Relaxed structures from a DFT study of interstitial P in ZrO2 (P42/nmc)

They can include metastable forms and reference structures, such as a clean host or a free molecule. Learned potentials proposed many of the starting structures, and made any amorphous part.

A periodic cell (40 O, 1 P and 20 Zr atoms, charge -2, net moment 1 μB), relaxed in DD-RSH-CAM:
61
Lattice="3.6008 7.2017 -5.2272 3.6008 7.2017 5.2272 7.2017 -3.6008 -5.2272" pbc="T T T"
O 9.869 2.856 -8.169
O 8.12 4.691 -7.616
Zr 6.379 4.318 -6.523
Zr 9.889 4.372 -6.538
O 6.466 6.221 -5.819
O 10.082 2.575 -5.602
O 9.851 6.186 -5.551
O 13.42 9.819 -5.545
O 6.37 2.598 -5.405
O 4.523 4.382 -5.16
O 8.21 4.259 -5.085
O 8.201 0.814 -4.881
O 8.469 8.091 -4.886
O 11.421 8.098 -4.801
Zr 8.209 6.101 -4.159
Zr 4.318 6.113 -4.062
Zr 11.685 9.94 -4.042
Zr 8.17 -1.041 -3.856
Zr 4.46 2.7 -3.866
Zr 11.647 6.312 -3.871
Zr 8.123 9.77 -3.869
Zr 8.083 2.569 -3.815
O 6.275 5.412 -3.403
P 6.288 7.365 -3.311
O 6.315 -0.575 -2.988
O 10.001 2.65 -2.973
O 6.335 10.312 -2.982
O 2.654 2.648 -2.873
O 6.247 2.67 -2.881
O 9.77 6.415 -2.882
O 10.031 9.972 -2.879
O 8.163 4.343 -2.37
O 4.333 4.435 -2.417
O 8.302 11.829 -2.447
O 11.732 8.051 -2.266
O 4.485 1.018 -2.248
O 8.142 1.126 -2.193
O 4.399 8.645 -2.068
O 8.134 8.72 -2.002
Zr 2.659 0.82 -1.466
Zr 6.269 4.443 -1.469
Zr 6.464 11.72 -1.478
Zr 9.855 4.549 -1.254
Zr 9.911 8.112 -1.335
Zr 6.327 0.886 -1.249
Zr 2.671 4.3 -1.207
Zr 6.227 8.221 -1.015
O 6.121 6.23 -0.503
O 6.414 2.771 -0.326
O 9.723 6.394 -0.316
O 2.667 2.5 -0.245
O 6.122 10.097 -0.193
O 4.469 4.322 0.2
O 8.114 4.561 0.241
O 0.511 0.869 0.322
O 4.495 8.084 0.39
O 7.885 8.139 0.397
Zr 4.527 6.134 1.151
Zr 8.178 6.324 1.329
O 6.282 6.602 2.075
O 4.402 8.295 2.982

A periodic cell (40 O, 1 P and 20 Zr atoms, charge -3), relaxed in DD-RSH-CAM:
61
Lattice="3.6008 7.2017 -5.2272 3.6008 7.2017 5.2272 7.2017 -3.6008 -5.2272" pbc="T T T"
O 9.915 2.86 -8.159
O 8.124 4.702 -7.578
Zr 6.38 4.306 -6.508
Zr 9.896 4.371 -6.51
O 6.424 6.225 -5.823
O 10.081 2.558 -5.586
O 9.851 6.176 -5.514
O 13.415 9.818 -5.528
O 6.368 2.601 -5.379
O 4.49 4.38 -5.17
O 8.229 4.249 -5.074
O 8.165 0.816 -4.89
O 8.468 8.084 -4.931
O 11.428 8.087 -4.792
Zr 8.121 6.101 -4.136
Zr 4.447 6.112 -4.025
Zr 11.702 9.93 -4.033
Zr 4.472 2.701 -3.89
Zr 11.601 6.291 -3.884
Zr 8.076 9.732 -3.854
Zr 8.231 -1.063 -3.847
Zr 8.076 2.558 -3.797
O 6.281 5.177 -3.462
P 6.32 7.655 -3.401
O 6.35 -0.579 -2.976
O 10.015 2.667 -2.964
O 6.345 10.49 -3.047
O 2.653 2.625 -2.924
O 6.233 2.575 -2.857
O 9.716 6.467 -2.889
O 10.04 9.971 -2.869
O 4.314 4.411 -2.429
O 8.33 11.864 -2.429
O 4.479 0.96 -2.263
O 8.176 4.314 -2.34
O 11.732 8.05 -2.272
O 8.149 1.156 -2.167
O 4.398 8.665 -2.028
O 8.139 8.804 -1.938
Zr 2.65 0.83 -1.497
Zr 6.258 4.421 -1.52
Zr 6.474 11.742 -1.464
Zr 9.912 8.107 -1.325
Zr 6.335 0.885 -1.245
Zr 2.662 4.315 -1.222
Zr 9.849 4.525 -1.214
Zr 6.229 8.2 -1.018
O 6.085 6.206 -0.565
O 2.64 2.523 -0.303
O 6.463 2.766 -0.338
O 9.697 6.39 -0.317
O 6.106 10.079 -0.23
O 4.48 4.29 0.188
O 0.512 0.85 0.33
O 8.139 4.564 0.289
O 4.482 8.059 0.398
O 7.886 8.125 0.4
Zr 4.525 6.091 1.142
Zr 8.209 6.335 1.363
O 6.271 6.622 2.044
O 4.374 8.355 2.997

A periodic cell (40 O, 1 P and 20 Zr atoms, charge +2, net moment 1 μB), relaxed in DD-RSH-CAM:
61
Lattice="3.6008 7.2017 -5.2272 3.6008 7.2017 5.2272 7.2017 -3.6008 -5.2272" pbc="T T T"
P 11.393 5.593 -8.829
O 9.958 2.673 -8.113
O 8.129 4.39 -7.64
Zr 6.403 4.58 -6.606
Zr 9.831 4.315 -6.429
O 9.997 6.254 -5.685
O 9.511 2.376 -5.584
O 6.164 2.883 -5.457
O 6.156 6.334 -5.456
O 13.396 9.918 -5.527
O 8.14 4.565 -5.088
O 8.143 8 -5.111
O 11.664 8.095 -4.936
O 7.539 0.948 -4.843
O 4.172 4.415 -4.771
Zr 11.669 6.204 -4.067
Zr 7.944 2.83 -3.981
Zr 8.318 9.683 -3.976
Zr 4.575 2.602 -3.913
Zr 4.564 6.161 -3.927
Zr 8.142 6.29 -3.934
Zr 11.773 9.933 -3.949
O 6.35 -1.282 -3.115
O 9.918 6.023 -3.07
O 9.838 2.476 -3.031
O 2.744 2.576 -2.952
O 6.339 6.322 -2.876
O 6.265 2.713 -2.798
O 9.941 9.891 -2.829
O 6.722 9.963 -2.701
O 4.658 0.793 -2.496
O 8.231 7.976 -2.505
O 8.076 4.442 -2.439
O 11.665 7.959 -2.408
O 4.57 8.197 -2.381
O 8.153 0.864 -2.29
O 4.594 4.567 -2.306
O 8.175 12.027 -2.073
Zr 2.72 4.402 -1.646
Zr 2.86 0.877 -1.429
Zr 9.883 4.524 -1.364
Zr 6.498 8.097 -1.4
Zr 6.417 0.92 -1.316
Zr 6.404 4.503 -1.319
Zr 9.97 8.193 -1.254
Zr 6.336 11.67 -1.142
O 9.544 6.296 -0.546
O 2.751 2.681 -0.386
O 6.313 6.304 -0.259
O 6.052 9.75 -0.301
O 6.272 2.702 -0.245
O 8.059 8.162 0.116
O 8.019 4.461 0.207
O 4.197 7.885 0.31
O 0.526 0.915 0.487
O 4.293 4.428 0.551
Zr 8.128 6.31 1.108
Zr 2.156 4.054 1.182
Zr 4.585 6.261 1.49
O 6.449 6.325 2.351
O 4.548 7.952 2.999

A periodic cell (40 O, 1 P and 20 Zr atoms, charge +2, net moment 1 μB), relaxed in DD-RSH-CAM:
61
Lattice="3.6008 7.2017 -5.2272 3.6008 7.2017 5.2272 7.2017 -3.6008 -5.2272" pbc="T T T"
P 11.414 5.634 -8.855
O 9.937 2.657 -8.096
O 8.168 4.407 -7.659
Zr 6.424 4.574 -6.617
Zr 9.86 4.274 -6.422
O 10.089 6.232 -5.762
O 9.572 2.359 -5.571
O 13.413 9.92 -5.502
O 6.162 2.892 -5.432
O 6.173 6.314 -5.414
O 8.157 4.555 -5.1
O 8.161 7.945 -5.108
O 11.671 8.096 -4.97
O 7.62 0.942 -4.929
O 4.138 4.407 -4.735
Zr 11.631 6.209 -4.095
Zr 7.939 2.819 -3.978
Zr 8.31 9.643 -3.983
Zr 11.752 9.93 -3.96
Zr 4.556 2.605 -3.875
Zr 4.511 6.173 -3.94
Zr 8.045 6.262 -3.896
O 6.383 -1.16 -3.179
O 9.883 5.955 -3.137
O 9.848 2.569 -3.033
O 2.704 2.551 -2.936
O 6.264 2.686 -2.798
O 6.264 6.305 -2.834
O 9.927 9.915 -2.809
O 6.746 9.984 -2.673
O 4.642 0.807 -2.48
O 8.194 7.949 -2.504
O 11.609 7.954 -2.458
O 8.02 4.449 -2.439
O 4.546 8.226 -2.391
O 8.182 0.917 -2.325
O 4.55 4.499 -2.283
O 8.173 12.077 -2.01
Zr 2.651 4.376 -1.666
Zr 2.865 0.863 -1.412
Zr 9.862 4.497 -1.402
Zr 6.46 8.092 -1.366
Zr 6.43 0.893 -1.34
Zr 6.35 4.49 -1.287
Zr 9.932 8.209 -1.239
Zr 6.342 11.658 -1.121
O 9.526 6.29 -0.594
O 2.819 2.686 -0.362
O 6.059 9.751 -0.289
O 6.268 2.672 -0.238
O 6.321 6.299 -0.24
O 8.068 8.166 0.132
O 8.01 4.448 0.196
O 4.259 7.876 0.285
O 0.526 0.945 0.479
O 4.363 4.427 0.624
Zr 8.14 6.299 1.096
Zr 2.223 4.086 1.193
Zr 4.609 6.275 1.518
O 6.473 6.315 2.376
O 4.556 7.932 3.026

A periodic cell (40 O and 20 Zr atoms), relaxed in DD-RSH-CAM:
60
Lattice="3.6008 7.2017 -5.2272 3.6008 7.2017 5.2272 7.2017 -3.6008 -5.2272" pbc="T T T"
O 9.887 2.663 -8.144
O 8.087 4.464 -7.551
Zr 6.283 4.485 -6.555
Zr 9.885 4.481 -6.528
O 6.254 2.692 -5.533
O 9.831 2.675 -5.534
O 6.22 6.276 -5.533
O 9.854 6.29 -5.536
O 13.459 9.9 -5.525
O 8.032 0.878 -4.94
O 4.422 4.478 -4.937
O 8.053 4.494 -4.935
O 8.019 8.075 -4.935
O 11.652 8.095 -4.942
Zr 8.092 -0.911 -3.913
Zr 4.48 2.688 -3.911
Zr 8.079 2.685 -3.939
Zr 4.481 6.297 -3.946
Zr 8.079 6.288 -3.916
Zr 11.684 6.286 -3.945
Zr 8.087 9.889 -3.945
Zr 11.685 9.886 -3.918
O 6.272 -0.903 -2.921
O 2.666 2.685 -2.916
O 6.283 2.655 -2.924
O 9.87 2.689 -2.917
O 6.263 6.287 -2.922
O 9.883 6.265 -2.923
O 6.288 9.866 -2.914
O 9.873 9.888 -2.922
O 4.47 0.886 -2.318
O 8.09 0.871 -2.327
O 4.483 4.449 -2.325
O 8.067 4.487 -2.322
O 4.47 8.1 -2.332
O 8.086 8.066 -2.321
O 11.673 8.091 -2.331
O 8.074 11.694 -2.322
Zr 2.682 0.887 -1.306
Zr 6.286 0.882 -1.333
Zr 2.68 4.486 -1.332
Zr 6.277 4.487 -1.299
Zr 9.881 4.489 -1.333
Zr 6.283 8.089 -1.323
Zr 9.881 8.084 -1.304
Zr 6.291 11.694 -1.299
O 2.656 2.693 -0.306
O 6.225 2.672 -0.311
O 6.253 6.292 -0.308
O 9.815 6.277 -0.308
O 6.226 9.881 -0.3
O 0.855 0.896 0.285
O 4.455 4.493 0.286
O 8.014 4.475 0.295
O 4.43 8.078 0.284
O 8.04 8.098 0.294
Zr 4.479 6.284 1.309
Zr 8.084 6.288 1.286
O 6.282 6.262 2.305
O 4.483 8.064 2.897
